Relaxed structures: ZrOS

In ZrOS, every S atom was replaced by Se or Te. Each began in the structure of ZrOS, and the atoms and the lattice relaxed within its symmetry.

ZrOS (P4/nmm), relaxed in LAK (VASP):
{"group": "P4/nmm", "origin": 2, "cell": {"a": 3.636, "c": 6.442}, "sites": [["O", "2a", 0.25, 0.75, 0], ["S", "2c", 0.25, 0.25, 0.3698], ["Zr", "2c", 0.25, 0.25, 0.804]]}

ZrOSe (P4/nmm), relaxed in LAK (VASP):
{"group": "P4/nmm", "origin": 2, "cell": {"a": 3.708, "c": 6.781}, "sites": [["O", "2a", 0.25, 0.75, 0], ["Se", "2c", 0.25, 0.25, 0.3677], ["Zr", "2c", 0.25, 0.25, 0.8168]]}

ZrOTe (P4/nmm), relaxed in LAK (VASP):
{"group": "P4/nmm", "origin": 2, "cell": {"a": 3.692, "c": 9.497}, "sites": [["O", "2a", 0.25, 0.75, 0], ["Te", "2c", 0.25, 0.25, 0.3063], ["Zr", "2c", 0.25, 0.25, 0.8728]]}

ZrOSe (P4/nmm), held on the lattice of ZrOS, relaxed in LAK (VASP):
{"group": "P4/nmm", "origin": 2, "cell": {"a": 3.636, "c": 6.442}, "sites": [["O", "2a", 0.25, 0.75, 0], ["Se", "2c", 0.25, 0.25, 0.3723], ["Zr", "2c", 0.25, 0.25, 0.8109]]}
